Computed properties of YGaAl2N4 (P-42m)

YGaAl2N4 was modelled from InGaAl2N4 (P-42m; itself made from GaAl3N4 by substitution) by replacing In by Y.

How was it computed?
We optimised the atoms and lattice with plane-wave PBEsol in VASP, keeping the symmetry. We then ran the hybrid HSE06@PBE (GPAW) on the result. For comparison we relaxed it with the machine-learned potential PET-OMAD-S.

Computing times, on virtual CPUs of a shared server
Method | k-points | One run
PBEsol (VASP) | 8×8×8 | not given
HSE06@PBE (GPAW) | 5×5×5 | 8.3 min on 4 CPUs
PET-OMAD-S | n/a | under 1 s on 1 CPU
One run is the wall time to compute the 8-atom cell from scratch, at fixed geometry with those k-points, plus any analysis of its bands, orbitals and charges, which differs between methods.

Where are the atoms?
The crystal is tetragonal (P-42m). Its primitive cell in POSCAR format:
YGaAl2N4
1.0
4.6006 0 0
0 4.6006 0
0 0 4.6785
N Al Ga Y
4 2 1 1
Direct
0.7671 0.7671 0.7214
0.2329 0.2329 0.7214
0.2329 0.7671 0.2786
0.7671 0.2329 0.2786
0 0.5 0.5
0.5 0 0.5
0 0 0
0.5 0.5 0

Y has 4 N at 2.17 Å; Al has 4 N at 1.93 Å; Ga has 4 N at 2.00 Å.

What does the calculation predict?
Property | Method and value
Band gap (eV) | PBEsol gives 1.82, HSE06@PBE gives 3.06
Formation energy (eV/atom) | PBEsol gives −1.128, PET-OMAD-S gives −1.125
Volume per atom (Å³) | PBEsol gives 12.38, PET-OMAD-S gives 12.40
Bulk modulus (GPa) | PET-OMAD-S gives 163
Harmonic-mean electron mass (m_e) | PBEsol gives 0.234
Harmonic-mean hole mass (m_e) | PBEsol gives 1.60

In PBEsol the gap is indirect; the valence edge is mainly N p.

What is known of its stability?
At 0 K, PET-OMAD-S finds no imaginary vibration in a supercell of 64 atoms.